Relaxed structures: MoN

The amount of Se in MoN was varied, by putting it in place of one N atom (site 2 of 2) in cells of 48 and 16 atoms. In each cell the atoms and the lattice relaxed.

Se substituting for N (site 2 of 2) in MoN (P63mc), 4.17% Se, relaxed in PBEsol (GPAW):
{"group": "R3", "cell": {"a": 9.935, "c": 16.984}, "sites": [["Mo", "9b", 0, 0.3353, 0.662], ["Mo", "9b", 0.0011, 0.8025, 0.3273], ["Mo", "9b", 0.0014, 0.3346, 0.1617], ["Mo", "9b", 0.0029, 0.8331, 0.5028], ["Mo", "9b", 0.009, 0.8321, 0.6652], ["Mo", "9b", 0.156, 0.1556, 0.8308], ["Mo", "9b", 0.157, 0.1566, 0.1646], ["Mo", "9b", 0.1628, 0.6679, 0.6647], ["N", "3a", 0, 0, 0.0774], ["N", "3a", 0, 0, 0.74], ["N", "9b", 0.0003, 0.1665, 0.9151], ["N", "9b", 0.0005, 0.1704, 0.2482], ["N", "9b", 0.0027, 0.5042, 0.7491], ["N", "9b", 0.0104, 0.6694, 0.5736], ["N", "9b", 0.1658, 0.3354, 0.7498], ["N", "9b", 0.168, 0.4962, 0.2499], ["N", "9b", 0.1683, 0.829, 0.4134], ["Se", "3a", 0, 0, 0.4019]]}

Se substituting for N (site 2 of 2) in MoN (P63mc), 12.5% Se, relaxed in PBEsol (GPAW):
{"group": "P-6m2", "cell": {"a": 5.835, "c": 5.788}, "sites": [["Mo", "2g", 0, 0, 0.2497], ["Mo", "6n", 0.0334, 0.5167, 0.261], ["N", "1d", "1/3", "2/3", 0.5], ["N", "3j", 0.1694, 0.3389, 0], ["N", "3k", 0.3254, 0.1627, 0.5], ["Se", "1e", "2/3", "1/3", 0]]}

Se substituting for N (site 2 of 2) in MoN (P63mc), 12.5% Se, relaxed in r2SCAN (GPAW):
{"group": "P-6m2", "cell": {"a": 5.891, "c": 5.823}, "sites": [["Mo", "2g", 0, 0, 0.2514], ["Mo", "6n", 0.0376, 0.5188, 0.2602], ["N", "1d", "1/3", "2/3", 0.5], ["N", "3j", 0.1699, 0.3397, 0], ["N", "3k", 0.3246, 0.1623, 0.5], ["Se", "1e", "2/3", "1/3", 0]]}
